Relaxed structures: Zr2Cu2Zn

One point defect at a time was put into Zr2Cu2Zn: Zn vacancy; Zr vacancy. The perfect cell has 30 atoms. Its lattice was held, and the atoms relaxed.

A neutral Zn vacancy in Zr2Cu2Zn (P4/mbm), 30-atom cell, relaxed in r2SCAN:
{"group": "P4/m", "cell": {"a": 6.872, "c": 10.736}, "sites": [["Cu", "4j", 0.1306, 0.3777, 0], ["Cu", "8l", 0.125, 0.3712, 0.3315], ["Zn", "1c", 0.5, 0.5, 0], ["Zn", "2g", 0, 0, 0.3458], ["Zn", "2h", 0.5, 0.5, 0.335], ["Zr", "4k", 0.1742, 0.6697, 0.5], ["Zr", "8l", 0.1738, 0.6674, 0.168]]}

A neutral Zn vacancy in Zr2Cu2Zn (P4/mbm), 30-atom cell, relaxed in PBEsol:
{"group": "P4/m", "cell": {"a": 6.813, "c": 10.658}, "sites": [["Cu", "4j", 0.1318, 0.3792, 0], ["Cu", "8l", 0.1258, 0.3721, 0.3319], ["Zn", "1c", 0.5, 0.5, 0], ["Zn", "2g", 0, 0, 0.3431], ["Zn", "2h", 0.5, 0.5, 0.3337], ["Zr", "4k", 0.1743, 0.6704, 0.5], ["Zr", "8l", 0.1724, 0.6708, 0.1677]]}

A neutral Zr vacancy in Zr2Cu2Zn (P4/mbm), 30-atom cell, relaxed in r2SCAN:
{"group": "Amm2", "cell": {"a": 10.736, "b": 9.718, "c": 9.718}, "sites": [["Cu", "2b", 0.5, 0, 0.1254], ["Cu", "2b", 0.5, 0, 0.8739], ["Cu", "4c", 0.1348, 0, 0.8525], ["Cu", "4c", 0.1635, 0, 0.1249], ["Cu", "4e", 0.5, 0.1289, 0.5], ["Cu", "8f", 0.1658, 0.1237, 0.5092], ["Zn", "4e", 0.5, 0.2486, 0.2485], ["Zn", "8f", 0.1668, 0.2488, 0.2504], ["Zr", "2a", 0, 0, 0.3325], ["Zr", "4c", 0.3314, 0, 0.6769], ["Zr", "4c", 0.3327, 0, 0.3288], ["Zr", "4d", 0, 0.1776, 0.0078], ["Zr", "8f", 0.3273, 0.1696, 0.9948]]}

A neutral Zr vacancy in Zr2Cu2Zn (P4/mbm), 30-atom cell, relaxed in PBEsol:
{"group": "Amm2", "cell": {"a": 10.658, "b": 9.635, "c": 9.635}, "sites": [["Cu", "2b", 0.5, 0, 0.1267], ["Cu", "2b", 0.5, 0, 0.8744], ["Cu", "4c", 0.132, 0, 0.8482], ["Cu", "4c", 0.1652, 0, 0.1236], ["Cu", "4e", 0.5, 0.1287, 0.5004], ["Cu", "8f", 0.1641, 0.1237, 0.511], ["Zn", "4e", 0.5, 0.2483, 0.2488], ["Zn", "8f", 0.1662, 0.2478, 0.2508], ["Zr", "2a", 0, 0, 0.3311], ["Zr", "4c", 0.3315, 0, 0.3296], ["Zr", "4c", 0.3316, 0, 0.6778], ["Zr", "4d", 0, 0.1768, 0.0069], ["Zr", "8f", 0.3276, 0.1705, 0.9945]]}
